Relaxed structures: TaNb3P4

The amount of Ti in TaNb3P4 was varied, by putting it in place of one Nb atom (site 3 of 3) in cells of 24 and 16 atoms. In each cell the atoms and the lattice relaxed.

Ti substituting for Nb (site 3 of 3) in TaNb3P4 (Cm), 11.1% Ti, relaxed in r2SCAN (VASP):
24
Lattice="-1.8653 -3.3263 6.4039 5.9501 4.9904 0.0025 -5.9491 4.9892 -0.0018" pbc="T T T"
P 0.905 3.323 0.267
P -5.045 4.99 0.264
P 0.905 6.656 0.264
Nb -3.209 3.328 0.806
Nb 2.744 4.99 0.808
Nb -3.21 6.651 0.803
Ta -0.476 1.657 1.605
Ta -0.478 4.995 1.6
Ta -0.473 8.318 1.587
P -2.772 1.674 2.668
P 3.193 3.326 2.67
P -2.771 4.979 2.668
P 0 -0.009 3.47
P -0.031 3.327 3.464
P 0 6.662 3.469
Nb 1.807 1.667 4.002
Ti -4.135 3.326 4.002
Nb 1.807 4.987 4.002
Nb -1.403 -1.663 4.808
Nb -1.402 1.658 4.798
Nb -1.402 4.997 4.798
P -3.702 1.676 5.863
P 2.254 3.327 5.873
P -3.705 4.977 5.863

Ti substituting for Nb (site 3 of 3) in TaNb3P4 (Cm), 11.1% Ti, relaxed in PBEsol (VASP):
24
Lattice="-1.8575 -3.3076 6.372 5.8761 4.9627 -0.0116 -5.8738 4.9599 0.0122" pbc="T T T"
P 0.892 3.305 0.261
P -4.982 4.961 0.272
P 0.894 6.617 0.255
Nb -3.166 3.308 0.806
Nb 2.711 4.962 0.797
Nb -3.167 6.612 0.809
Ta -0.47 1.648 1.6
Ta -0.471 4.968 1.594
Ta -0.465 8.27 1.581
P 3.142 3.308 2.648
P -2.752 1.668 2.661
P -2.75 4.944 2.663
P -0.042 3.309 3.447
P -0.009 -0.013 3.453
P -0.007 6.627 3.452
Nb 1.778 1.657 3.976
Ti -4.091 3.307 3.99
Nb 1.779 4.958 3.977
Nb -1.393 -1.653 4.784
Nb -1.392 1.647 4.774
Nb -1.392 4.97 4.775
P -3.672 1.67 5.833
P 2.209 3.307 5.833
P -3.676 4.944 5.832

Ti substituting for Nb (site 3 of 3) in TaNb3P4 (Cm), 16.7% Ti, relaxed in r2SCAN (VASP):
16
Lattice="5.9477 -1.6637 0.0001 -0.0002 -6.6555 -0.0005 1.8666 3.3273 -6.3952" pbc="T T T"
P 2.769 -3.328 -6.13
P 2.768 0 -6.13
Nb 4.607 -1.664 -5.591
Nb 4.608 1.664 -5.594
Ta 7.335 -3.328 -4.793
Ta 7.335 -0.001 -4.805
P 5.044 -3.341 -3.73
P 5.046 0.013 -3.73
P 1.862 -3.336 -2.93
P 1.863 0.008 -2.929
Ti 3.677 -4.991 -2.402
Nb 3.673 -1.664 -2.401
Nb 6.403 -6.656 -1.597
Nb 6.412 -3.327 -1.606
P 4.112 -6.642 -0.537
P 4.112 -3.342 -0.54

Ti substituting for Nb (site 3 of 3) in TaNb3P4 (Cm), 16.7% Ti, relaxed in PBEsol (VASP):
16
Lattice="5.8803 -1.6531 -0.0094 -0.0004 -6.614 -0.0003 1.8558 3.3068 -6.3572" pbc="T T T"
P 2.746 -3.307 -6.098
P 2.747 0 -6.098
Nb 4.566 -1.654 -5.559
Nb 4.569 1.654 -5.569
Ta 7.263 -3.306 -4.771
Ta 7.261 0 -4.784
P 4.985 -3.325 -3.712
P 4.986 0.018 -3.712
P 1.846 -3.318 -2.911
P 1.847 0.011 -2.91
Ti 3.64 -4.961 -2.391
Nb 3.639 -1.654 -2.39
Nb 6.336 -6.613 -1.598
Nb 0.466 -1.653 -1.597
P 4.062 -6.596 -0.545
P 4.062 -3.326 -0.55
